Relaxed structures: CdHgZn8Se6Te4

In CdHgZn8Se6Te4, every Cd atom was replaced by Be, Mg or Pb. Each began in the structure of CdHgZn8Se6Te4, and the atoms and the lattice relaxed within its symmetry.

CdHgZn8Se6Te4 (C2), relaxed in SOGGA (VASP):
{"group": "C2", "cell": {"a": 5.873, "b": 29.449, "c": 5.875, "beta": 90.27}, "sites": [["Cd", "2b", 0, 0.9953, 0.5], ["Hg", "2a", 0, 0.4993, 0], ["Se", "4c", 0.2479, 0.4425, 0.7521], ["Se", "4c", 0.2495, 0.6569, 0.7504], ["Se", "4c", 0.2495, 0.2469, 0.75], ["Te", "4c", 0.2448, 0.0592, 0.7448], ["Te", "4c", 0.2495, 0.8448, 0.7496], ["Zn", "2a", 0, 0.1114, 0], ["Zn", "2a", 0, 0.2921, 0], ["Zn", "2a", 0, 0.7019, 0], ["Zn", "2a", 0, 0.8974, 0], ["Zn", "2b", 0, 0.2016, 0.5], ["Zn", "2b", 0, 0.3974, 0.5], ["Zn", "2b", 0, 0.6114, 0.5], ["Zn", "2b", 0, 0.7918, 0.5]]}

BeHgZn8Se6Te4 (C2), relaxed in PBEsol (GPAW):
{"group": "C2", "cell": {"a": 5.829, "b": 28.76, "c": 5.829, "beta": 90.14}, "sites": [["Be", "2b", 0, 0.0049, 0.5], ["Hg", "2a", 0, 0.5003, 0], ["Se", "4c", 0.2237, 0.0498, 0.7235], ["Se", "4c", 0.2465, 0.3472, 0.2456], ["Se", "4c", 0.2494, 0.2532, 0.746], ["Te", "4c", 0.2224, 0.9489, 0.278], ["Te", "4c", 0.2454, 0.6514, 0.7554], ["Zn", "2a", 0, 0.0965, 0], ["Zn", "2a", 0, 0.2989, 0], ["Zn", "2a", 0, 0.7074, 0], ["Zn", "2a", 0, 0.8945, 0], ["Zn", "2b", 0, 0.2043, 0.5], ["Zn", "2b", 0, 0.3943, 0.5], ["Zn", "2b", 0, 0.5967, 0.5], ["Zn", "2b", 0, 0.8012, 0.5]]}

BeHgZn8Se6Te4 (C2), relaxed in r2SCAN (VASP):
{"group": "C2", "cell": {"a": 5.875, "b": 28.956, "c": 5.868, "beta": 90.15}, "sites": [["Be", "2b", 0, 0.0053, 0.5], ["Hg", "2a", 0, 0.4998, 0], ["Se", "4c", 0.2233, 0.0498, 0.7231], ["Se", "4c", 0.2465, 0.3471, 0.2457], ["Se", "4c", 0.2494, 0.2534, 0.7464], ["Te", "4c", 0.2224, 0.9488, 0.2779], ["Te", "4c", 0.2454, 0.6515, 0.7553], ["Zn", "2a", 0, 0.0963, 0], ["Zn", "2a", 0, 0.2991, 0], ["Zn", "2a", 0, 0.7075, 0], ["Zn", "2a", 0, 0.8944, 0], ["Zn", "2b", 0, 0.2045, 0.5], ["Zn", "2b", 0, 0.3942, 0.5], ["Zn", "2b", 0, 0.5965, 0.5], ["Zn", "2b", 0, 0.8011, 0.5]]}

BeHgZn8Se6Te4 (C2), relaxed in SOGGA (VASP):
{"group": "C2", "cell": {"a": 5.812, "b": 28.666, "c": 5.811, "beta": 90.17}, "sites": [["Be", "2b", 0, 0.005, 0.5], ["Hg", "2a", 0, 0.5003, 0], ["Se", "4c", 0.2238, 0.0497, 0.7235], ["Se", "4c", 0.2464, 0.3472, 0.2453], ["Se", "4c", 0.2494, 0.2533, 0.7456], ["Te", "4c", 0.2221, 0.949, 0.2784], ["Te", "4c", 0.2452, 0.6514, 0.7556], ["Zn", "2a", 0, 0.0962, 0], ["Zn", "2a", 0, 0.2988, 0], ["Zn", "2a", 0, 0.7077, 0], ["Zn", "2a", 0, 0.8945, 0], ["Zn", "2b", 0, 0.2043, 0.5], ["Zn", "2b", 0, 0.3942, 0.5], ["Zn", "2b", 0, 0.5964, 0.5], ["Zn", "2b", 0, 0.8013, 0.5]]}

MgHgZn8Se6Te4 (C2), relaxed in PBEsol (GPAW):
{"group": "C2", "cell": {"a": 5.871, "b": 29.558, "c": 5.871, "beta": 90.29}, "sites": [["Hg", "2a", 0, 0.5008, 0], ["Mg", "2b", 0, 0.9934, 0.5], ["Se", "4c", 0.2491, 0.6565, 0.7509], ["Se", "4c", 0.2496, 0.247, 0.7496], ["Se", "4c", 0.2499, 0.4433, 0.75], ["Te", "4c", 0.2381, 0.0584, 0.7381], ["Te", "4c", 0.2497, 0.8452, 0.7499], ["Zn", "2a", 0, 0.1107, 0], ["Zn", "2a", 0, 0.2924, 0], ["Zn", "2a", 0, 0.7018, 0], ["Zn", "2a", 0, 0.8979, 0], ["Zn", "2b", 0, 0.2013, 0.5], ["Zn", "2b", 0, 0.3978, 0.5], ["Zn", "2b", 0, 0.6107, 0.5], ["Zn", "2b", 0, 0.7923, 0.5]]}

MgHgZn8Se6Te4 (C2), relaxed in r2SCAN (VASP):
{"group": "C2", "cell": {"a": 5.915, "b": 29.726, "c": 5.912, "beta": 90.23}, "sites": [["Hg", "2a", 0, 0.5006, 0], ["Mg", "2b", 0, 0.9936, 0.5], ["Se", "4c", 0.2479, 0.9437, 0.2524], ["Se", "4c", 0.2491, 0.6563, 0.7509], ["Se", "4c", 0.2498, 0.2468, 0.7496], ["Te", "4c", 0.2381, 0.0581, 0.738], ["Te", "4c", 0.25, 0.3453, 0.2495], ["Zn", "2a", 0, 0.1107, 0], ["Zn", "2a", 0, 0.2923, 0], ["Zn", "2a", 0, 0.7016, 0], ["Zn", "2a", 0, 0.8983, 0], ["Zn", "2b", 0, 0.2013, 0.5], ["Zn", "2b", 0, 0.3981, 0.5], ["Zn", "2b", 0, 0.6107, 0.5], ["Zn", "2b", 0, 0.7925, 0.5]]}

MgHgZn8Se6Te4 (C2), relaxed in SOGGA (VASP):
{"group": "C2", "cell": {"a": 5.855, "b": 29.468, "c": 5.856, "beta": 90.31}, "sites": [["Hg", "2a", 0, 0.501, 0], ["Mg", "2b", 0, 0.993, 0.5], ["Se", "4c", 0.2488, 0.6565, 0.7512], ["Se", "4c", 0.2488, 0.4434, 0.751], ["Se", "4c", 0.2493, 0.2469, 0.7493], ["Te", "4c", 0.2376, 0.0584, 0.7377], ["Te", "4c", 0.2497, 0.8452, 0.75], ["Zn", "2a", 0, 0.1109, 0], ["Zn", "2a", 0, 0.2922, 0], ["Zn", "2a", 0, 0.702, 0], ["Zn", "2a", 0, 0.898, 0], ["Zn", "2b", 0, 0.2011, 0.5], ["Zn", "2b", 0, 0.3979, 0.5], ["Zn", "2b", 0, 0.6109, 0.5], ["Zn", "2b", 0, 0.7922, 0.5]]}

HgPbZn8Se6Te4 (C2), relaxed in PBEsol (GPAW):
{"group": "C2", "cell": {"a": 5.907, "b": 30.281, "c": 5.908, "beta": 90.99}, "sites": [["Hg", "2a", 0, 0.5018, 0], ["Pb", "2b", 0, 0.9919, 0.5], ["Se", "4c", 0.2222, 0.4368, 0.7779], ["Se", "4c", 0.2486, 0.2473, 0.7528], ["Se", "4c", 0.2489, 0.1597, 0.2521], ["Te", "4c", 0.2453, 0.8425, 0.745], ["Te", "4c", 0.2498, 0.5646, 0.2491], ["Zn", "2a", 0, 0.1153, 0], ["Zn", "2a", 0, 0.2923, 0], ["Zn", "2a", 0, 0.7026, 0], ["Zn", "2a", 0, 0.8932, 0], ["Zn", "2b", 0, 0.2035, 0.5], ["Zn", "2b", 0, 0.3933, 0.5], ["Zn", "2b", 0, 0.6149, 0.5], ["Zn", "2b", 0, 0.7895, 0.5]]}

HgPbZn8Se6Te4 (C2), relaxed in r2SCAN (VASP):
{"group": "C2", "cell": {"a": 5.951, "b": 30.532, "c": 5.956, "beta": 91.01}, "sites": [["Hg", "2a", 0, 0.5014, 0], ["Pb", "2b", 0, 0.9923, 0.5], ["Se", "4c", 0.2235, 0.4367, 0.7765], ["Se", "4c", 0.2487, 0.1598, 0.2527], ["Se", "4c", 0.2494, 0.2471, 0.7527], ["Te", "4c", 0.2459, 0.8424, 0.7456], ["Te", "4c", 0.2489, 0.5648, 0.2476], ["Zn", "2a", 0, 0.1157, 0], ["Zn", "2a", 0, 0.2918, 0], ["Zn", "2a", 0, 0.7024, 0], ["Zn", "2a", 0, 0.8933, 0], ["Zn", "2b", 0, 0.2038, 0.5], ["Zn", "2b", 0, 0.3933, 0.5], ["Zn", "2b", 0, 0.6149, 0.5], ["Zn", "2b", 0, 0.7896, 0.5]]}

HgPbZn8Se6Te4 (C2), relaxed in SOGGA (VASP):
{"group": "C2", "cell": {"a": 5.889, "b": 30.17, "c": 5.893, "beta": 91.05}, "sites": [["Hg", "2a", 0, 0.5024, 0], ["Pb", "2b", 0, 0.9911, 0.5], ["Se", "4c", 0.2199, 0.4369, 0.7802], ["Se", "4c", 0.2485, 0.2472, 0.753], ["Se", "4c", 0.2491, 0.1597, 0.2522], ["Te", "4c", 0.245, 0.8425, 0.7447], ["Te", "4c", 0.2488, 0.0645, 0.7497], ["Zn", "2a", 0, 0.1154, 0], ["Zn", "2a", 0, 0.2922, 0], ["Zn", "2a", 0, 0.7026, 0], ["Zn", "2a", 0, 0.8934, 0], ["Zn", "2b", 0, 0.2034, 0.5], ["Zn", "2b", 0, 0.3935, 0.5], ["Zn", "2b", 0, 0.615, 0.5], ["Zn", "2b", 0, 0.7892, 0.5]]}
